Relaxed structures: AlTeF

In AlTeF, every Te atom was replaced by S or Se. Each began in the structure of AlTeF, and the atoms and the lattice relaxed within its symmetry.

AlTeF (P-1), relaxed in optPBE-vdW (VASP):
{"group": "P-1", "cell": {"a": 4.086, "b": 5.596, "c": 6.709, "alpha": 70.9, "beta": 86.44, "gamma": 80.68}, "sites": [["Al", "2i", 0.1432, 0.2636, 0.4449], ["F", "2i", 0.1938, 0.599, 0.3824], ["Te", "2i", 0.2991, 0.8394, 0.7837]]}

AlTeF (P-1), relaxed in HSE06+D3(BJ) (VASP):
{"group": "P-1", "cell": {"a": 3.971, "b": 5.452, "c": 6.399, "alpha": 70.11, "beta": 86.17, "gamma": 81.18}, "sites": [["Al", "2i", 0.1439, 0.2643, 0.4434], ["F", "2i", 0.1994, 0.6023, 0.3815], ["Te", "2i", 0.299, 0.8357, 0.7952]]}

AlTeF (P-1), relaxed in vdW-DF2 (SIESTA):
{"group": "P-1", "cell": {"a": 4.185, "b": 5.794, "c": 6.659, "alpha": 71.51, "beta": 87.88, "gamma": 80.37}, "sites": [["Al", "2i", 0.1468, 0.2656, 0.4416], ["F", "2i", 0.1889, 0.596, 0.3803], ["Te", "2i", 0.3032, 0.8434, 0.7871]]}

AlSF (P-1), relaxed in rev-vdW-DF2 (VASP):
{"group": "P-1", "cell": {"a": 3.573, "b": 5.437, "c": 5.744, "alpha": 107.7, "beta": 99.13, "gamma": 100.54}, "sites": [["Al", "2i", 0.139, 0.749, 0.4472], ["F", "2i", 0.1142, 0.3886, 0.3344], ["S", "2i", 0.3848, 0.1634, 0.7695]]}

AlSF (P-1), relaxed in optPBE-vdW (VASP):
{"group": "P-1", "cell": {"a": 3.614, "b": 5.502, "c": 5.785, "alpha": 106.79, "beta": 98.04, "gamma": 101.32}, "sites": [["Al", "2i", 0.1371, 0.7503, 0.4484], ["F", "2i", 0.102, 0.3915, 0.3301], ["S", "2i", 0.3763, 0.1608, 0.7628]]}

AlSF (P-1), relaxed in r2SCAN+D3(BJ) (VASP):
{"group": "P-1", "cell": {"a": 3.555, "b": 5.392, "c": 5.735, "alpha": 107.44, "beta": 99.01, "gamma": 100.77}, "sites": [["Al", "2i", 0.1377, 0.7489, 0.4481], ["F", "2i", 0.1127, 0.39, 0.3364], ["S", "2i", 0.3842, 0.1633, 0.7665]]}

AlSF (P-1), relaxed in HSE06+D3(BJ) (VASP):
{"group": "P-1", "cell": {"a": 3.532, "b": 5.373, "c": 5.651, "alpha": 107.64, "beta": 99.08, "gamma": 100.61}, "sites": [["Al", "2i", 0.1387, 0.7489, 0.4474], ["F", "2i", 0.1142, 0.3893, 0.3343], ["S", "2i", 0.3849, 0.1633, 0.7708]]}

AlSeF (P-1), relaxed in rev-vdW-DF2 (VASP):
{"group": "P-1", "cell": {"a": 3.736, "b": 5.5, "c": 6.029, "alpha": 107.87, "beta": 94.6, "gamma": 100.15}, "sites": [["Al", "2i", 0.1407, 0.745, 0.447], ["F", "2i", 0.1499, 0.3955, 0.3533], ["Se", "2i", 0.3548, 0.1601, 0.7789]]}

AlSeF (P-1), relaxed in optPBE-vdW (VASP):
{"group": "P-1", "cell": {"a": 3.773, "b": 5.546, "c": 6.12, "alpha": 107.31, "beta": 94.3, "gamma": 100.44}, "sites": [["Al", "2i", 0.1394, 0.7456, 0.4473], ["F", "2i", 0.146, 0.398, 0.3532], ["Se", "2i", 0.3517, 0.1572, 0.7733]]}

AlSeF (P-1), relaxed in r2SCAN+D3(BJ) (VASP):
{"group": "P-1", "cell": {"a": 3.71, "b": 5.414, "c": 6.048, "alpha": 107.93, "beta": 90.35, "gamma": 99.93}, "sites": [["Al", "2i", 0.1468, 0.7456, 0.4472], ["F", "2i", 0.1727, 0.3981, 0.3605], ["Se", "2i", 0.321, 0.1554, 0.7738]]}

AlSeF (P-1), relaxed in HSE06+D3(BJ) (VASP):
{"group": "P-1", "cell": {"a": 3.682, "b": 5.446, "c": 5.9, "alpha": 107.77, "beta": 95.8, "gamma": 100.37}, "sites": [["Al", "2i", 0.138, 0.7448, 0.4474], ["F", "2i", 0.1411, 0.3954, 0.3503], ["Se", "2i", 0.3653, 0.1617, 0.7811]]}

AlSeF (P-1), relaxed in vdW-DF2 (SIESTA):
{"group": "P-1", "cell": {"a": 3.868, "b": 5.748, "c": 6.055, "alpha": 107.29, "beta": 95.43, "gamma": 101.01}, "sites": [["Al", "2i", 0.1387, 0.7428, 0.4443], ["F", "2i", 0.1352, 0.398, 0.3469], ["Se", "2i", 0.3569, 0.1594, 0.7773]]}

AlSeF (P-1), held on the lattice of AlTeF, relaxed in rev-vdW-DF2 (VASP):
{"group": "P-1", "cell": {"a": 4.044, "b": 5.536, "c": 6.564, "alpha": 70.43, "beta": 86.19, "gamma": 81.01}, "sites": [["Al", "2i", 0.1494, 0.2568, 0.4514], ["F", "2i", 0.1642, 0.6054, 0.3593], ["Se", "2i", 0.2893, 0.8352, 0.745]]}

AlSeF (P-1), held on the lattice of AlTeF, relaxed in optPBE-vdW (VASP):
{"group": "P-1", "cell": {"a": 4.086, "b": 5.596, "c": 6.707, "alpha": 70.99, "beta": 86.52, "gamma": 80.68}, "sites": [["Al", "2i", 0.1469, 0.2562, 0.4525], ["F", "2i", 0.1577, 0.6022, 0.3597], ["Se", "2i", 0.291, 0.8379, 0.7384]]}

AlSeF (P-1), held on the lattice of AlTeF, relaxed in r2SCAN+D3(BJ) (VASP):
{"group": "P-1", "cell": {"a": 4.022, "b": 5.495, "c": 6.622, "alpha": 70.1, "beta": 85.12, "gamma": 80.76}, "sites": [["Al", "2i", 0.148, 0.2573, 0.454], ["F", "2i", 0.1568, 0.6077, 0.3579], ["Se", "2i", 0.2854, 0.8301, 0.7385]]}

AlSeF (P-1), held on the lattice of AlTeF, relaxed in HSE06+D3(BJ) (VASP):
{"group": "P-1", "cell": {"a": 3.972, "b": 5.452, "c": 6.403, "alpha": 70.1, "beta": 86.12, "gamma": 81.19}, "sites": [["Al", "2i", 0.1504, 0.2572, 0.4501], ["F", "2i", 0.1676, 0.606, 0.359], ["Se", "2i", 0.2894, 0.8346, 0.7496]]}

AlSeF (P-1), held on the lattice of AlTeF, relaxed in vdW-DF2 (SIESTA):
{"group": "P-1", "cell": {"a": 4.186, "b": 5.793, "c": 6.661, "alpha": 71.51, "beta": 87.79, "gamma": 80.37}, "sites": [["Al", "2i", 0.1479, 0.258, 0.45], ["F", "2i", 0.1512, 0.5989, 0.3563], ["Se", "2i", 0.2957, 0.8416, 0.7415]]}
